Computed properties of K3NaO2 (P-3m1)

This crystal was built from Rb2O (R-3m) by replacing Rb by Na, then relaxing it anew from a structure of space group P3, then replacing 75% of the Na by K in an ordered pattern. Relaxed with PBEsol (VASP) in place of PBEsol (our DFT code), this cell has proportions that differ by 3%, so its geometry is uncertain.

We optimised the atoms and lattice with plane-wave PBEsol in our DFT code, keeping the symmetry. For comparison we relaxed it with the hybrid HSE06 (our DFT code) and the machine-learned potential SevenNet-0+D3(BJ).

Computing times, on virtual CPUs of a shared AMD EPYC server
Method | k-points | One run
PBEsol (our DFT code) | 5×4×4 | 26 s on 1 CPU
r2SCAN (GPAW) | 5×4×4 | not given
HSE06 (our DFT code) | 3×2×2 | 64 s on 1 CPU
B3PW91 (VASP) | 3×2×2 | not given
SevenNet-0+D3(BJ) | n/a | under 1 s on 1 CPU
One run is the wall time to compute the 12-atom cell from scratch, at fixed geometry with those k-points, plus any analysis of its bands, orbitals and charges, which differs between methods. Semilocal runs correct the energies, forces and stresses of HSE06 (our DFT code) and B3PW91 (VASP) for a coarse k-mesh, and a single run's time leaves them out.

The HSE06 k-mesh is coarse, which can put its gap about 0.05 eV off.

The crystal is trigonal (P-3m1). Its primitive cell in extended XYZ format, in Å:
12
Lattice="0 0 6.0492 6.7811 3.9151 0 -6.7811 3.9151 0" pbc="T T T"
O 0 0 1.204
O -3.391 1.958 1.204
O 3.391 1.958 1.204
O 0 3.915 1.204
K -1.168 1.958 6.013
K -4.502 3.883 6.013
K 2.279 3.947 6.013
K -2.279 3.883 2.445
K 4.502 3.947 2.445
K 1.168 5.873 2.445
Na -1.13 5.873 0.534
Na 1.13 1.958 1.875

Property | Method and value
Band gap (eV) | PBEsol gives 0.44, HSE06 gives 1.43
Formation energy (eV/atom) | PBEsol gives −1.009, HSE06 gives −0.927, SevenNet-0+D3(BJ) gives −1.120
Volume per atom (Å³) | PBEsol gives 26.77, HSE06 gives 27.53, SevenNet-0+D3(BJ) gives 27.52
Bulk modulus (GPa) | SevenNet-0+D3(BJ) gives 15

In PBEsol the gap is direct in this ordered cell; the valence edge is mainly O p. In VASP, PBEsol gives a volume per atom of 26.19 Å³. The hybrid B3PW91 in the program VASP disagrees on the volume per atom, giving 29.85 Å³. r2SCAN in the program GPAW disagrees on the volume per atom, giving 24.50 Å³.

At 0 K, PBEsol finds almost no stiffness against one strain. Its PBEsol energy of mixing from Na2O and K2O in the P-3m1 structure is +6 meV/atom.